Relaxed structures: HfZrTi2Pd2

The Hf and Zr atoms of HfZrTi2Pd2 were arranged in different patterns on the sites that they share. All patterns used one cell of 12 atoms with 4 of these sites, and the atoms and the lattice relaxed.

HfZrTi2Pd2 (I4/mmm), I4/mmm order with 100% unlike pairs, relaxed in r2SCAN (VASP):
{"group": "I4/mmm", "cell": {"a": 4.504, "c": 21.069}, "sites": [["Hf", "4e", 0, 0, 0.165], ["Pd", "2a", 0, 0, 0], ["Pd", "2b", 0, 0, 0.5], ["Pd", "4d", 0, 0.5, 0.25], ["Ti", "8g", 0, 0.5, 0.0748], ["Zr", "4e", 0, 0, 0.3355]]}

HfZrTi2Pd2 (I4/mmm), I4/mmm order with 100% unlike pairs, relaxed in PBEsol (VASP):
{"group": "I4/mmm", "cell": {"a": 4.482, "c": 20.7}, "sites": [["Hf", "4e", 0, 0, 0.1652], ["Pd", "2a", 0, 0, 0], ["Pd", "2b", 0, 0, 0.5], ["Pd", "4d", 0, 0.5, 0.25], ["Ti", "8g", 0, 0.5, 0.0747], ["Zr", "4e", 0, 0, 0.3355]]}

HfZrTi2Pd2 (I4/mmm), I4/mmm order with 80% unlike pairs, relaxed in r2SCAN (VASP):
{"group": "I4/mmm", "cell": {"a": 4.503, "c": 21.081}, "sites": [["Hf", "4e", 0, 0, 0.0847], ["Pd", "4c", 0, 0.5, 0], ["Pd", "4e", 0, 0, 0.2505], ["Ti", "8g", 0, 0.5, 0.1753], ["Zr", "4e", 0, 0, 0.4142]]}

HfZrTi2Pd2 (I4/mmm), I4/mmm order with 80% unlike pairs, relaxed in PBEsol (VASP):
{"group": "I4/mmm", "cell": {"a": 4.481, "c": 20.711}, "sites": [["Hf", "4e", 0, 0, 0.0847], ["Pd", "4c", 0, 0.5, 0], ["Pd", "4e", 0, 0, 0.2503], ["Ti", "8g", 0, 0.5, 0.1753], ["Zr", "4e", 0, 0, 0.4144]]}

HfZrTi2Pd2 (P4mm), relaxed in r2SCAN (VASP):
{"group": "P4mm", "cell": {"a": 3.166, "c": 10.675}, "sites": [["Hf", "1a", 0, 0, 0.3287], ["Pd", "1a", 0, 0, 0.0019], ["Pd", "1b", 0.5, 0.5, 0.4895], ["Ti", "1b", 0.5, 0.5, 0.1523], ["Ti", "1b", 0.5, 0.5, 0.8551], ["Zr", "1a", 0, 0, 0.6725]]}

HfZrTi2Pd2 (P4mm), relaxed in PBEsol (VASP):
{"group": "P4mm", "cell": {"a": 3.161, "c": 10.41}, "sites": [["Hf", "1a", 0, 0, 0.3294], ["Pd", "1a", 0, 0, 0.0014], ["Pd", "1b", 0.5, 0.5, 0.492], ["Ti", "1b", 0.5, 0.5, 0.1519], ["Ti", "1b", 0.5, 0.5, 0.8542], ["Zr", "1a", 0, 0, 0.6711]]}
